Relaxed structures: MnFe2Al3

Hydrostatic pressure was applied to MnFe2Al3. The atoms and the lattice relaxed at each pressure.

MnFe2Al3 (P4/mmm), spin-polarized, relaxed in rev-vdW-DF2 (VASP):
{"group": "P4/mmm", "cell": {"a": 2.864, "c": 8.797}, "sites": [["Al", "1d", 0.5, 0.5, 0.5], ["Al", "2h", 0.5, 0.5, 0.1812], ["Fe", "2g", 0, 0, 0.3372], ["Mn", "1a", 0, 0, 0]]}

MnFe2Al3 (P4/mmm), spin-polarized, relaxed in r2SCAN (VASP):
{"group": "P4/mmm", "cell": {"a": 2.921, "c": 8.567}, "sites": [["Al", "1d", 0.5, 0.5, 0.5], ["Al", "2h", 0.5, 0.5, 0.1871], ["Fe", "2g", 0, 0, 0.3328], ["Mn", "1a", 0, 0, 0]]}

MnFe2Al3 (P4/mmm), spin-polarized, relaxed in HSE06 (our DFT code):
{"group": "P4/mmm", "cell": {"a": 2.912, "c": 9.054}, "sites": [["Al", "1d", 0.5, 0.5, 0.5], ["Al", "2h", 0.5, 0.5, 0.208], ["Fe", "2g", 0, 0, 0.34], ["Mn", "1a", 0, 0, 0]]}

MnFe2Al3 (P4/mmm), at 4 GPa, spin-polarized, relaxed in PBEsol (our DFT code):
{"group": "P4/mmm", "cell": {"a": 2.829, "c": 8.688}, "sites": [["Al", "1d", 0.5, 0.5, 0.5], ["Al", "2h", 0.5, 0.5, 0.18], ["Fe", "2g", 0, 0, 0.3372], ["Mn", "1a", 0, 0, 0]]}

MnFe2Al3 (P4/mmm), at 4 GPa, spin-polarized, relaxed in r2SCAN (VASP):
{"group": "P4/mmm", "cell": {"a": 2.888, "c": 8.542}, "sites": [["Al", "1d", 0.5, 0.5, 0.5], ["Al", "2h", 0.5, 0.5, 0.1865], ["Fe", "2g", 0, 0, 0.3339], ["Mn", "1a", 0, 0, 0]]}

MnFe2Al3 (P4/mmm), at 4 GPa, spin-polarized, relaxed in HSE06 (our DFT code):
{"group": "P4/mmm", "cell": {"a": 2.904, "c": 8.665}, "sites": [["Al", "1d", 0.5, 0.5, 0.5], ["Al", "2h", 0.5, 0.5, 0.1974], ["Fe", "2g", 0, 0, 0.3329], ["Mn", "1a", 0, 0, 0]]}

MnFe2Al3 (P4/mmm), at 8 GPa, spin-polarized, relaxed in PBEsol (our DFT code):
{"group": "P4/mmm", "cell": {"a": 2.811, "c": 8.627}, "sites": [["Al", "1d", 0.5, 0.5, 0.5], ["Al", "2h", 0.5, 0.5, 0.1794], ["Fe", "2g", 0, 0, 0.3371], ["Mn", "1a", 0, 0, 0]]}

MnFe2Al3 (P4/mmm), at 8 GPa, spin-polarized, relaxed in r2SCAN (VASP):
{"group": "P4/mmm", "cell": {"a": 2.846, "c": 8.564}, "sites": [["Al", "1d", 0.5, 0.5, 0.5], ["Al", "2h", 0.5, 0.5, 0.1856], ["Fe", "2g", 0, 0, 0.3354], ["Mn", "1a", 0, 0, 0]]}

MnFe2Al3 (P4/mmm), at 8 GPa, spin-polarized, relaxed in HSE06 (our DFT code):
{"group": "P4/mmm", "cell": {"a": 2.883, "c": 8.558}, "sites": [["Al", "1d", 0.5, 0.5, 0.5], ["Al", "2h", 0.5, 0.5, 0.195], ["Fe", "2g", 0, 0, 0.3324], ["Mn", "1a", 0, 0, 0]]}

MnFe2Al3 (P4/mmm), at 12 GPa, spin-polarized, relaxed in PBEsol (our DFT code):
{"group": "P4/mmm", "cell": {"a": 2.794, "c": 8.573}, "sites": [["Al", "1d", 0.5, 0.5, 0.5], ["Al", "2h", 0.5, 0.5, 0.1789], ["Fe", "2g", 0, 0, 0.337], ["Mn", "1a", 0, 0, 0]]}

MnFe2Al3 (P4/mmm), at 12 GPa, spin-polarized, relaxed in rev-vdW-DF2 (VASP):
{"group": "P4/mmm", "cell": {"a": 2.805, "c": 8.615}, "sites": [["Al", "1d", 0.5, 0.5, 0.5], ["Al", "2h", 0.5, 0.5, 0.1791], ["Fe", "2g", 0, 0, 0.3369], ["Mn", "1a", 0, 0, 0]]}

MnFe2Al3 (P4/mmm), at 12 GPa, spin-polarized, relaxed in r2SCAN (VASP):
{"group": "P4/mmm", "cell": {"a": 2.825, "c": 8.519}, "sites": [["Al", "1d", 0.5, 0.5, 0.5], ["Al", "2h", 0.5, 0.5, 0.1845], ["Fe", "2g", 0, 0, 0.3356], ["Mn", "1a", 0, 0, 0]]}

MnFe2Al3 (P4/mmm), at 12 GPa, spin-polarized, relaxed in HSE06 (our DFT code):
{"group": "P4/mmm", "cell": {"a": 2.863, "c": 8.47}, "sites": [["Al", "1d", 0.5, 0.5, 0.5], ["Al", "2h", 0.5, 0.5, 0.1931], ["Fe", "2g", 0, 0, 0.3322], ["Mn", "1a", 0, 0, 0]]}
